Crystal record: Na2TaSbO6 (R-3)

Na2TaSbO6 was derived from Li2TaNbO6 (R-3; itself made from LiNbO3 by substitution) by replacing Nb by Sb, then replacing Li by Na.

How was it computed?
VASP relaxed the cell in PBE, with PBE PAW potentials (O, Na_pv, Sb, Ta_pv), a 520 eV cutoff, Gaussian smearing of 0.02 eV. That geometry also served for r2SCAN (VASP). A copy was also relaxed with the machine-learned potential SevenNet-l3i5.

Computing times, on virtual CPUs of a shared server
Method | k-points | One run
PBE (VASP) | 6×6×6 | 2 min on 1 CPU
r2SCAN (VASP) | 6×6×6 | 5.8 min on 1 CPU
SevenNet-l3i5 | n/a | 1.1 s on 1 CPU
One run is the wall time to compute the 10-atom cell from scratch, at fixed geometry with those k-points, plus any analysis of its bands, orbitals and charges, which differs between methods.

Where are the atoms?
The crystal is trigonal (R-3). Its primitive cell in extended XYZ format, in Å:
10
Lattice="2.7642 1.5959 4.5514 -2.7642 1.5959 4.5514 0 -3.1918 4.5514" pbc="T T T"
Na 0 0 3.414
Na 0 0 10.24
O 1.569 0.476 5.687
O -1.197 1.121 5.687
O -1.569 -0.476 7.967
O 0.372 1.597 7.967
O 1.197 -1.121 7.967
O -0.372 -1.597 5.687
Sb 0 0 6.827
Ta 0 0 0

Na has 3 O at 2.39 Å; Ta has 6 O at 1.99 Å; Sb has 6 O at 2.00 Å.

What does the calculation predict?
Property | Method and value
Band gap (eV) | PBE gives 2.73, r2SCAN gives 3.23
Formation energy (eV/atom) | PBE gives −2.119, SevenNet-l3i5 gives −2.119
Volume per atom (Å³) | PBE gives 12.05, SevenNet-l3i5 gives 12.05
Bulk modulus (GPa) | SevenNet-l3i5 gives 141
Harmonic-mean electron mass (m_e) | PBE gives 0.463, r2SCAN gives 0.451
Harmonic-mean hole mass (m_e) | PBE gives 2.55, r2SCAN gives 2.60

In PBE the gap is indirect; the valence edge is mainly O p; the conduction edge is mainly Ta d, Sb s and O p.

What is known of its stability?
At 0 K, PBE finds no imaginary vibration at the zone centre.